W3NP (I4/mcm)

W3NP was built from Cr3NAs (I4/mcm) by replacing As by P, then replacing Cr by W.

How was it computed?
The geometry is from r2SCAN (our DFT code, 500 eV cutoff) under symmetry constraints. Single-point runs followed with the hybrid HSE06 (our DFT code). Values from PBEsol (our DFT code) and the machine-learned potential MACE-MPA-0 follow a separate relaxation.

Computing times, on virtual CPUs of a shared AMD EPYC server
Method | k-points | One run
r2SCAN (our DFT code) | 8×8×8 | 67 s on 1 CPU
r2SCAN (VASP) | 8×8×8 | not given
PBEsol (our DFT code) | 8×8×8 | 53 s on 1 CPU
mBEEF (VASP) | 8×8×8 | not given
r2SCAN (our DFT code, second run) | 8×8×8 | 47 s on 1 CPU
HSE06 (our DFT code) | 8×8×8 | 66 s on 8 CPUs
MACE-MPA-0 | n/a | under 1 s on 1 CPU
One run is the wall time to compute the 10-atom cell from scratch, at fixed geometry with those k-points, plus any analysis of its bands, orbitals and charges, which differs between methods.

A machine-learned potential finds that this structure, once disturbed, distorts and gains at least 9 meV per atom. The formation energy's elemental references include orthorhombic P. HSE06 tends to make a metal's bands too wide and its moments too large, so a GGA is often nearer to measurement. The density of states is a broadened average over interpolated bands, and can be 20% or more from the value at the Fermi level itself.

Where are the atoms?
Tetragonal, I4/mcm (No. 140), with a = 5.666 Å, c = 8.201 Å
N 4c (0, 0, 0)
W 4a (0, 0, 1/4), 8h (0.333, 0.167, 0)
P 4b (0, 1/2, 1/4)

What does the calculation predict?
Property | r2SCAN | HSE06 | PBEsol | MACE-MPA-0
Formation energy (eV/atom) | 0.016 | n/a | −0.130 | −0.026
Volume per atom (Å³) | 13.16 | n/a | 12.99 | 13.47
Density of states at E_F (states/eV per atom) | 0.40 | 0.33 | 0.43 | n/a
Highest phonon at Γ (cm⁻¹) | n/a | n/a | 750 | 564

It has no band gap in r2SCAN, and the states at the Fermi level are mainly W d. It has none in HSE06 either.

What is known of its stability?
At 0 K, PBEsol finds it unstable, with imaginary vibration at the zone centre (down to 79i cm⁻¹).